Trigonal Cd2Zn3S3Se2 from first principles

The starting structure is that of ZnS (R3m), with 2/5 of the Zn replaced by Cd and 2/5 of the S replaced by Se in one ordered arrangement.

The geometry is from PBE (VASP, 450 eV cutoff) under symmetry constraints. Single-point runs followed with revTPSS (VASP). Values from the machine-learned potential PET-MAD-S 1.6 follow a separate relaxation.

Computing times, on virtual CPUs of a shared server
Method | k-points | One run
PBE (VASP) | 7×7×7 | 3.4 min on 2 CPUs
revTPSS (VASP) | 7×7×7 | 14 min on 4 CPUs
PET-MAD-S 1.6 | n/a | under 1 s on 1 CPU
One run is the wall time to compute the 10-atom cell from scratch, at fixed geometry with those k-points, plus any analysis of its bands, orbitals and charges, which differs between methods.

The formation energy's elemental references include the S8 molecule.

The crystal is trigonal (R3m). Its primitive cell in fractional coordinates:
a, b, c = 4.05, 4.05, 16.936 Å; α, β, γ = 90°, 96.87°, 120°
S 0.9788 0.4894 0.4682
S 0.4334 0.2167 0.6501
S 0.8882 0.9441 0.8324
Zn 0.4673 0.7337 0.201
Zn 0.0723 0.5361 0.6084
Zn 0.527 0.2635 0.7905
Se 0.3692 0.6846 0.0538
Se 0.1674 0.0837 0.2511
Cd 0.2734 0.1367 0.4102
Cd 0.9896 0.9948 0.9844

At 0 K, PET-MAD-S 1.6 finds no imaginary vibration in a supercell of 40 atoms.

Property | Method and value
Band gap (eV) | PBE gives 0.68, revTPSS gives 0.84
Formation energy (eV/atom) | PBE gives −0.672, PET-MAD-S 1.6 gives −0.860
Volume per atom (Å³) | PBE gives 23.83, PET-MAD-S 1.6 gives 23.04
Bulk modulus (GPa) | PET-MAD-S 1.6 gives 61
Harmonic-mean electron mass (m_e) | PBE gives 0.109
Harmonic-mean hole mass (m_e) | PBE gives 0.35

In PBE the gap is direct; the valence edge is mainly Se p.